Crystal record: CaMn2NP (Cmcm)

The starting structure is a calculated one, made by putting other elements into a structure from the Materials Project or the Crystallography Open Database and relaxing it with the learned potential PET-OMat.

r2SCAN: meta-GGA DFT (our DFT code), gave the structure
HSE06: hybrid DFT (our DFT code), at the r2SCAN geometry

Computing times, on virtual CPUs of a shared Intel Xeon server
Method | k-points | One run
r2SCAN (our DFT code) | 9×9×5 | 98 s on 4 CPUs
r2SCAN (VASP) | 9×9×5 | not given
r2SCAN (our DFT code, second run) | 9×9×5 | 2.7 min on 1 CPU
HSE06 (our DFT code) | 9×9×5 | 3.4 min on 16 CPUs
PBEsol+DMFT (w2dynamics) | 10×10×6 | not given
One run is the wall time to compute the 10-atom cell from scratch, at fixed geometry with those k-points, plus any analysis of its bands, orbitals and charges, which differs between methods. DMFT's k-points and times are for primitive cells, which can have fewer atoms, and one run covers its bands and all the iterations of its loop.

r2SCAN tends to overstate a metal's moments. The formation energy's elemental references include antiferromagnetic fcc Mn and orthorhombic P. HSE06 tends to make a metal's bands too wide and its moments too large, so a GGA is often nearer to measurement. Bulk CaMn2NP was computed with parallel spins. At its relaxed geometry under PBEsol, the lower of two antiparallel starts ends within 15 meV per magnetic atom, so the true order is left open. That test may not hold for r2SCAN, which finds much larger moments.

Method | Formation energy (eV/atom) | Spin moment per atom (μB) | Volume per atom (Å³)
r2SCAN | −0.817 | 1.07 | 13.64
HSE06 | n/a | 1.37 | n/a

It has no band gap in r2SCAN, and the states at the Fermi level are mainly Mn d. It has none in HSE06 either. PBEsol in our DFT code disagrees on the spin moment per atom, giving 0.38 μB. Local-orbital PBEsol in the program SIESTA disagrees on the spin moment per atom, giving 0.56 μB. Dynamical mean-field theory (PBEsol+DMFT in w2dynamics; U = 6.8 eV and J = 0.76 eV on Mn d; a static U of 6 eV on N p and 2 eV on P p) describes the paramagnet at 600 K. Such results depend on U and J, and some true Mott insulators stay metals. The paramagnet is a bad metal, in which d electrons of Mn scatter too strongly to form quasiparticles, so it has no mass enhancement. It has unscreened d moments of up to 2.2 μB.

At 0 K, PBEsol in our DFT code finds no imaginary vibration at the zone centre.

The crystal is orthorhombic (Cmcm). Its primitive cell in JSON:
{"lattice_angstrom": [[1.7957, -5.4792, 0.0], [1.7957, 5.4792, 0.0], [0.0, 0.0, 6.931]], "species": ["N", "N", "P", "P", "Ca", "Ca", "Mn", "Mn", "Mn", "Mn"], "fractional": [[0.0, 0.0, 0.0], [0.0, 0.0, 0.5], [0.2641, 0.7359, 0.25], [0.7359, 0.2641, 0.75], [0.5357, 0.4642, 0.25], [0.4642, 0.5357, 0.75], [0.8326, 0.1674, 0.0548], [0.1674, 0.8326, 0.9452], [0.1674, 0.8326, 0.5548], [0.8326, 0.1674, 0.4452]]}